Relaxed structures: AgAl

One point defect at a time was put into AgAl: Al vacancy (next to 4 Ag and 8 Al); Al-on-Ag antisite (next to 8 Ag and 4 Al); O interstitial. The perfect cell has 24 atoms. Its lattice was held, and the atoms relaxed.

AgAl (C2/m), relaxed in r2SCAN:
{"group": "C2/m", "cell": {"a": 9.521, "b": 3.935, "c": 8.19, "beta": 120.85}, "sites": [["Ag", "4i", 0.1249, 0, 0.4324], ["Ag", "4i", 0.1331, 0.5, 0.7028], ["Al", "4i", 0.1218, 0.5, 0.189], ["Al", "4i", 0.1249, 0, 0.9368]]}

AgAl (C2/m), relaxed in PBEsol:
{"group": "C2/m", "cell": {"a": 9.521, "b": 3.918, "c": 8.132, "beta": 121.13}, "sites": [["Ag", "4i", 0.1242, 0, 0.433], ["Ag", "4i", 0.1342, 0.5, 0.7021], ["Al", "4i", 0.1223, 0.5, 0.192], ["Al", "4i", 0.1254, 0, 0.9351]]}

A neutral Al vacancy (next to 4 Ag and 8 Al) in AgAl (C2/m), 24-atom cell, relaxed in r2SCAN:
23
Lattice="-4.7603 -5.9027 -0.0449 -4.7603 5.9027 -0.0449 4.2661 0 -6.9916" pbc="T T T"
Al -2.008 -1.958 -6.607
Al 2.824 0 -6.561
Al -2.008 1.958 -6.607
Al -0.122 -3.94 -5.721
Al -0.18 0 -5.728
Al -0.122 3.94 -5.721
Ag -3.043 -3.981 -4.951
Ag -3.051 0 -5.033
Ag -3.043 3.981 -4.951
Ag -1.144 -1.984 -4.02
Ag -5.889 0 -4.039
Ag -1.144 1.984 -4.02
Ag -4.07 -1.963 -3.076
Ag -4.07 1.963 -3.076
Ag 0.659 0 -2.992
Ag -2.24 -3.955 -2.091
Ag -2.166 0 -2.119
Ag -2.24 3.955 -2.091
Al -5.099 -3.933 -1.354
Al -5.16 0 -1.375
Al -5.099 3.933 -1.354
Al -3.293 -1.949 -0.476
Al -3.293 1.949 -0.476

A neutral Al vacancy (next to 4 Ag and 8 Al) in AgAl (C2/m), 24-atom cell, relaxed in PBEsol:
23
Lattice="-4.7604 -5.8777 -0.0437 -4.7604 5.8777 -0.0437 4.2673 0 -6.9225" pbc="T T T"
Al -2.053 -1.934 -6.533
Al 2.819 0 -6.485
Al -2.053 1.934 -6.533
Al -0.137 -3.921 -5.639
Al -0.199 0 -5.638
Al -0.137 3.921 -5.639
Ag -3.067 0 -4.956
Ag -3.058 -3.956 -4.901
Ag -3.058 3.956 -4.901
Ag -1.149 -1.976 -3.977
Ag -5.907 0 -3.997
Ag -1.149 1.976 -3.977
Ag -4.067 -1.943 -3.045
Ag 0.689 0 -2.97
Ag -4.067 1.943 -3.045
Ag -2.219 -3.916 -2.086
Ag -2.132 0 -2.104
Ag -2.219 3.916 -2.086
Al -5.043 -3.933 -1.364
Al -5.185 0 -1.377
Al -5.043 3.933 -1.364
Al -3.278 -1.923 -0.486
Al -3.278 1.923 -0.486

A neutral Al-on-Ag antisite (next to 8 Ag and 4 Al) in AgAl (C2/m), 24-atom cell, relaxed in r2SCAN:
24
Lattice="-4.7603 -5.9027 -0.0449 -4.7603 5.9027 -0.0449 4.2661 0 -6.9916" pbc="T T T"
Al -1.951 -1.961 -6.593
Al 2.852 0 -6.565
Al -1.951 1.961 -6.593
Al -0.14 -3.912 -5.724
Al -0.128 0 -5.685
Al -0.14 3.912 -5.724
Ag -3.008 -3.942 -4.959
Ag -3.094 0 -4.969
Ag -3.008 3.942 -4.959
Ag -1.148 -1.936 -4.007
Al -6.014 0 -3.976
Ag -1.148 1.936 -4.007
Ag -4.16 -1.908 -3.105
Ag -4.16 1.908 -3.105
Ag 0.695 0 -3.034
Ag -2.206 -3.929 -2.122
Ag -2.201 0 -2.107
Ag -2.206 3.929 -2.122
Al -5.099 -3.925 -1.401
Al -5.099 3.925 -1.401
Al -5.102 0 -1.317
Al -3.283 -1.959 -0.487
Al -8.075 0 -0.524
Al -3.283 1.959 -0.487

A neutral Al-on-Ag antisite (next to 8 Ag and 4 Al) in AgAl (C2/m), 24-atom cell, relaxed in PBEsol:
24
Lattice="-4.7604 -5.8777 -0.0437 -4.7604 5.8777 -0.0437 4.2673 0 -6.9225" pbc="T T T"
Al -1.96 -1.951 -6.515
Al 2.852 0 -6.498
Al -1.96 1.951 -6.515
Al -0.145 -3.891 -5.656
Al -0.145 3.891 -5.656
Al -0.133 0 -5.6
Ag -3.025 -3.925 -4.907
Ag -3.093 0 -4.917
Ag -3.025 3.925 -4.907
Ag -1.159 -1.94 -3.963
Ag -1.159 1.94 -3.963
Al -6.041 0 -3.92
Ag -4.15 -1.897 -3.079
Ag -4.15 1.897 -3.079
Ag 0.691 0 -3.005
Ag -2.195 -3.916 -2.099
Ag -2.191 0 -2.094
Ag -2.195 3.916 -2.099
Al -5.089 -3.903 -1.412
Al -5.089 3.903 -1.412
Al -5.081 0 -1.307
Al -3.267 -1.951 -0.495
Al -8.068 0 -0.527
Al -3.267 1.951 -0.495

A neutral O interstitial in AgAl (C2/m), 24-atom cell, relaxed in r2SCAN:
{"group": "C2", "cell": {"a": 9.521, "b": 11.805, "c": 8.19, "beta": 120.85}, "sites": [["Ag", "4c", 0.1237, 0.9812, 0.9297], ["Ag", "4c", 0.124, 0.6479, 0.9364], ["Ag", "4c", 0.1274, 0.3143, 0.934], ["Ag", "4c", 0.1302, 0.1498, 0.2004], ["Ag", "4c", 0.1319, 0.4806, 0.2058], ["Ag", "4c", 0.1324, 0.8142, 0.2029], ["Al", "4c", 0.1211, 0.8151, 0.689], ["Al", "4c", 0.1223, 0.1457, 0.6897], ["Al", "4c", 0.1236, 0.6505, 0.4375], ["Al", "4c", 0.1241, 0.9812, 0.4366], ["Al", "4c", 0.1284, 0.3113, 0.4338], ["Al", "4c", 0.1353, 0.4916, 0.7071], ["O", "2b", 0, 0.4013, 0.5]]}

A neutral O interstitial in AgAl (C2/m), 24-atom cell, relaxed in PBEsol:
{"group": "C2", "cell": {"a": 9.521, "b": 11.755, "c": 8.132, "beta": 121.13}, "sites": [["Ag", "4c", 0.1222, 0.9813, 0.9285], ["Ag", "4c", 0.1233, 0.6481, 0.9371], ["Ag", "4c", 0.1269, 0.314, 0.9351], ["Ag", "4c", 0.1316, 0.1493, 0.2003], ["Ag", "4c", 0.133, 0.4806, 0.2044], ["Ag", "4c", 0.1333, 0.8144, 0.2021], ["Al", "4c", 0.121, 0.8147, 0.6918], ["Al", "4c", 0.1228, 0.1467, 0.692], ["Al", "4c", 0.1239, 0.6499, 0.4359], ["Al", "4c", 0.1248, 0.9812, 0.436], ["Al", "4c", 0.1287, 0.3119, 0.4319], ["Al", "4c", 0.1364, 0.4909, 0.7127], ["O", "2b", 0, 0.4022, 0.5]]}
